Relaxed structures: GaAl5P6

In GaAl5P6, one P atom in 18 (site 2 of 3) was replaced by O, Si or Ge. All runs used one cell of 36 atoms, in which the atoms and the lattice relaxed.

GaAl5P6 (P31m), relaxed in r2SCAN:
{"group": "P31m", "cell": {"a": 6.69, "c": 6.353}, "sites": [["Al", "2b", "1/3", "2/3", 0.5002], ["Al", "3c", 0, 0.6668, 0], ["Ga", "1a", 0, 0, 0.5013], ["P", "1a", 0, 0, 0.8752], ["P", "2b", "1/3", "2/3", 0.8746], ["P", "3c", 0, 0.6672, 0.3746]]}

GaAl5P6 (P31m), relaxed in r2SCAN+D3(BJ)-ATM:
{"group": "P31m", "cell": {"a": 6.668, "c": 6.332}, "sites": [["Al", "2b", "1/3", "2/3", 0.4998], ["Al", "3c", 0, 0.3332, 0], ["Ga", "1a", 0, 0, 0.4986], ["P", "1a", 0, 0, 0.1249], ["P", "2b", "1/3", "2/3", 0.1254], ["P", "3c", 0, 0.3327, 0.6254]]}

O substituting for P (site 2 of 3) in GaAl5P6 (P31m), 1 in 18, relaxed in r2SCAN:
{"group": "R3", "cell": {"a": 11.476, "c": 18.846}, "sites": [["Al", "3a", 0, 0, 0.1498], ["Al", "3a", 0, 0, 0.5006], ["Al", "3a", 0, 0, 0.8325], ["Al", "9b", 0.0013, 0.334, 0.5007], ["Al", "9b", 0.1995, 0.0997, 0.006], ["Al", "9b", 0.22, 0.1101, 0.331], ["Al", "9b", 0.2219, 0.7779, 0.3337], ["Ga", "9b", 0.0016, 0.6674, 0.5003], ["O", "3a", 0, 0, 0.0427], ["P", "3a", 0, 0, 0.3754], ["P", "3a", 0, 0, 0.7084], ["P", "9b", 0.0007, 0.6715, 0.0414], ["P", "9b", 0.0009, 0.3294, 0.0416], ["P", "9b", 0.2162, 0.1085, 0.204], ["P", "9b", 0.2186, 0.1095, 0.8793], ["P", "9b", 0.2217, 0.7776, 0.209]]}

O substituting for P (site 2 of 3) in GaAl5P6 (P31m), 1 in 18, relaxed in PBEsol:
{"group": "R3", "cell": {"a": 11.457, "c": 18.799}, "sites": [["Al", "3a", 0, 0, 0.1657], ["Al", "3a", 0, 0, 0.4826], ["Al", "3a", 0, 0, 0.8343], ["Al", "9b", 0.0015, 0.3342, 0.8341], ["Al", "9b", 0.1988, 0.0994, 0.3397], ["Al", "9b", 0.2199, 0.1102, 0.6642], ["Al", "9b", 0.2218, 0.778, 0.667], ["Ga", "9b", 0.0019, 0.6676, 0.8336], ["O", "3a", 0, 0, 0.3757], ["P", "3a", 0, 0, 0.0415], ["P", "3a", 0, 0, 0.7089], ["P", "9b", 0.0005, 0.6715, 0.3747], ["P", "9b", 0.0009, 0.3293, 0.3748], ["P", "9b", 0.2159, 0.1086, 0.537], ["P", "9b", 0.2187, 0.1098, 0.2129], ["P", "9b", 0.2213, 0.7775, 0.5422]]}

O substituting for P (site 2 of 3) in GaAl5P6 (P31m), 1 in 18, relaxed in r2SCAN+D3(BJ)-ATM:
{"group": "R3", "cell": {"a": 11.436, "c": 18.782}, "sites": [["Al", "3a", 0, 0, 0.1497], ["Al", "3a", 0, 0, 0.5007], ["Al", "3a", 0, 0, 0.8324], ["Al", "9b", 0.0014, 0.3341, 0.5007], ["Al", "9b", 0.1992, 0.0995, 0.0062], ["Al", "9b", 0.22, 0.1101, 0.331], ["Al", "9b", 0.2219, 0.7779, 0.3336], ["Ga", "9b", 0.0017, 0.6675, 0.5003], ["O", "3a", 0, 0, 0.0424], ["P", "3a", 0, 0, 0.3754], ["P", "3a", 0, 0, 0.7083], ["P", "9b", 0.0006, 0.6716, 0.0413], ["P", "9b", 0.0009, 0.3293, 0.0416], ["P", "9b", 0.216, 0.1085, 0.2039], ["P", "9b", 0.2185, 0.1095, 0.8794], ["P", "9b", 0.2216, 0.7776, 0.2089]]}

Si substituting for P (site 2 of 3) in GaAl5P6 (P31m), 1 in 18, relaxed in r2SCAN:
{"group": "R3", "cell": {"a": 11.59, "c": 19.192}, "sites": [["Al", "3a", 0, 0, 0.1665], ["Al", "3a", 0, 0, 0.5024], ["Al", "3a", 0, 0, 0.833], ["Al", "9b", 0.0013, 0.3345, 0.1662], ["Al", "9b", 0.2208, 0.4418, 0.9973], ["Al", "9b", 0.2217, 0.7783, 0.334], ["Al", "9b", 0.2221, 0.7776, 0.6663], ["Ga", "9b", 0.0014, 0.667, 0.1659], ["P", "3a", 0, 0, 0.0419], ["P", "3a", 0, 0, 0.7089], ["P", "9b", 0.0002, 0.6672, 0.0421], ["P", "9b", 0.0006, 0.3339, 0.7088], ["P", "9b", 0.2211, 0.7785, 0.8736], ["P", "9b", 0.2213, 0.7782, 0.2105], ["P", "9b", 0.2217, 0.7776, 0.5419], ["Si", "3a", 0, 0, 0.3773]]}

Si substituting for P (site 2 of 3) in GaAl5P6 (P31m), 1 in 18, relaxed in PBEsol:
{"group": "R3", "cell": {"a": 11.565, "c": 19.152}, "sites": [["Al", "3a", 0, 0, 0.1694], ["Al", "3a", 0, 0, 0.4997], ["Al", "3a", 0, 0, 0.8333], ["Al", "9b", 0.0014, 0.3347, 0.8328], ["Al", "9b", 0.221, 0.4421, 0.6638], ["Al", "9b", 0.2215, 0.7783, 0.0009], ["Al", "9b", 0.222, 0.7775, 0.333], ["Ga", "9b", 0.0015, 0.667, 0.8324], ["P", "3a", 0, 0, 0.3755], ["P", "3a", 0, 0, 0.7087], ["P", "9b", 0.0002, 0.6661, 0.3755], ["P", "9b", 0.0002, 0.3328, 0.7088], ["P", "9b", 0.2208, 0.7785, 0.5401], ["P", "9b", 0.2209, 0.778, 0.8772], ["P", "9b", 0.2213, 0.7773, 0.2086], ["Si", "3a", 0, 0, 0.0441]]}

Si substituting for P (site 2 of 3) in GaAl5P6 (P31m), 1 in 18, relaxed in r2SCAN+D3(BJ)-ATM:
{"group": "R3", "cell": {"a": 11.55, "c": 19.128}, "sites": [["Al", "3a", 0, 0, 0.1692], ["Al", "3a", 0, 0, 0.4997], ["Al", "3a", 0, 0, 0.8332], ["Al", "9b", 0.0013, 0.3346, 0.8328], ["Al", "9b", 0.2208, 0.4418, 0.6639], ["Al", "9b", 0.2217, 0.7783, 0.0007], ["Al", "9b", 0.2221, 0.7775, 0.333], ["Ga", "9b", 0.0014, 0.667, 0.8325], ["P", "3a", 0, 0, 0.3756], ["P", "3a", 0, 0, 0.7086], ["P", "9b", 0.0002, 0.6672, 0.7087], ["P", "9b", 0.0006, 0.3339, 0.3755], ["P", "9b", 0.2211, 0.7785, 0.5403], ["P", "9b", 0.2212, 0.7782, 0.8772], ["P", "9b", 0.2216, 0.7775, 0.2086], ["Si", "3a", 0, 0, 0.0439]]}

Ge substituting for P (site 2 of 3) in GaAl5P6 (P31m), 1 in 18, relaxed in r2SCAN:
{"group": "R3", "cell": {"a": 11.595, "c": 19.196}, "sites": [["Al", "3a", 0, 0, 0.1666], ["Al", "3a", 0, 0, 0.5035], ["Al", "3a", 0, 0, 0.833], ["Al", "9b", 0.0013, 0.3346, 0.1661], ["Al", "9b", 0.2202, 0.4406, 0.997], ["Al", "9b", 0.2216, 0.7783, 0.3341], ["Al", "9b", 0.2221, 0.7775, 0.6663], ["Ga", "9b", 0.0014, 0.667, 0.1658], ["Ge", "3a", 0, 0, 0.3777], ["P", "3a", 0, 0, 0.0419], ["P", "3a", 0, 0, 0.7088], ["P", "9b", 0.0001, 0.6672, 0.042], ["P", "9b", 0.0007, 0.334, 0.7088], ["P", "9b", 0.2211, 0.7786, 0.8735], ["P", "9b", 0.2211, 0.7784, 0.2106], ["P", "9b", 0.2217, 0.7775, 0.5419]]}

Ge substituting for P (site 2 of 3) in GaAl5P6 (P31m), 1 in 18, relaxed in PBEsol:
{"group": "R3", "cell": {"a": 11.572, "c": 19.159}, "sites": [["Al", "3a", 0, 0, 0.1667], ["Al", "3a", 0, 0, 0.504], ["Al", "3a", 0, 0, 0.833], ["Al", "9b", 0.0001, 0.3319, 0.4995], ["Al", "9b", 0.2203, 0.4408, 0.9968], ["Al", "9b", 0.2215, 0.7784, 0.3343], ["Al", "9b", 0.222, 0.7775, 0.6663], ["Ga", "9b", 0.0015, 0.667, 0.1657], ["Ge", "3a", 0, 0, 0.3779], ["P", "3a", 0, 0, 0.0419], ["P", "3a", 0, 0, 0.7087], ["P", "9b", 0.0001, 0.3326, 0.0421], ["P", "9b", 0.0003, 0.6662, 0.7088], ["P", "9b", 0.2207, 0.7785, 0.8732], ["P", "9b", 0.2207, 0.7782, 0.2107], ["P", "9b", 0.2213, 0.7773, 0.5418]]}

Ge substituting for P (site 2 of 3) in GaAl5P6 (P31m), 1 in 18, relaxed in r2SCAN+D3(BJ)-ATM:
{"group": "R3", "cell": {"a": 11.554, "c": 19.134}, "sites": [["Al", "3a", 0, 0, 0.1703], ["Al", "3a", 0, 0, 0.4997], ["Al", "3a", 0, 0, 0.8332], ["Al", "9b", 0, 0.332, 0.1661], ["Al", "9b", 0.2203, 0.4406, 0.6636], ["Al", "9b", 0.2216, 0.7783, 0.0008], ["Al", "9b", 0.2221, 0.7775, 0.333], ["Ga", "9b", 0.0014, 0.667, 0.8325], ["Ge", "3a", 0, 0, 0.0444], ["P", "3a", 0, 0, 0.3755], ["P", "3a", 0, 0, 0.7086], ["P", "9b", 0.0002, 0.6672, 0.7087], ["P", "9b", 0.0007, 0.334, 0.3755], ["P", "9b", 0.221, 0.7786, 0.5401], ["P", "9b", 0.2211, 0.7784, 0.8773], ["P", "9b", 0.2216, 0.7775, 0.2085]]}
